Crystal record: ScAgCuCd (F-43m)

ScAgCuCd was modelled from ScAgCuIn (F-43m) by replacing In by Cd.

How was it computed?
We optimised the atoms and lattice with plane-wave r2SCAN, keeping the symmetry. For comparison we relaxed it with the hybrid HSE06 and PBEsol.

Computing times, on virtual CPUs of a shared Intel Xeon server
Method | k-points | One run
r2SCAN | 11×11×11 | 2.3 min on 1 CPU
PBEsol | 11×11×11 | 1.8 min on 1 CPU
r2SCAN+rVV10 | 11×11×11 | 67 s on 1 CPU
HSE06 | 9×9×9 | 2 min on 6 CPUs
One run is the wall time to compute the 4-atom cell from scratch, at fixed geometry with those k-points, plus any analysis of its bands, orbitals and charges, which differs between methods.

A machine-learned potential finds that this structure, once disturbed, distorts and gains at least 10 meV per atom. HSE06 tends to make a metal's bands too wide and its moments too large, so a GGA is often nearer to measurement. The density of states is a broadened average over interpolated bands, and can be 20% or more from the value at the Fermi level itself.

What does the calculation predict?
Formation energy (eV/atom): r2SCAN gives −0.205, HSE06 gives −0.221, PBEsol gives −0.225
Volume per atom (Å³): r2SCAN gives 17.51, HSE06 gives 17.93, PBEsol gives 17.05
Bulk modulus (GPa): HSE06 gives 87, PBEsol gives 102
Density of states at E_F (states/eV per atom): r2SCAN gives 0.59, HSE06 gives 0.52, PBEsol gives 0.61
Shear modulus (GPa): HSE06 gives 32, PBEsol gives 33
Highest phonon at Γ (cm⁻¹): r2SCAN gives 215, HSE06 gives 212, PBEsol gives 219

It has no band gap in r2SCAN, and the states at the Fermi level are mainly Sc d. It has none in HSE06 either.

What is known of its stability?
At 0 K, r2SCAN finds no imaginary vibration at the zone centre, though the machine-learned potential SevenNet-l3i5 finds it unstable, with imaginary vibration in a supercell of 32 atoms (down to 41i cm⁻¹).

Where are the atoms?
data_ScAgCuCd
_symmetry_space_group_name_H-M 'F-43m'
_symmetry_Int_Tables_number 216
_cell_length_a 6.543
_cell_length_b 6.543
_cell_length_c 6.543
_cell_angle_alpha 90
_cell_angle_beta 90
_cell_angle_gamma 90
loop_
_atom_site_label
_atom_site_fract_x
_atom_site_fract_y
_atom_site_fract_z
Sc1 0 0 0
Cu1 0.25 0.25 0.25
Ag1 0.25 0.25 0.75
Cd1 0 0 0.5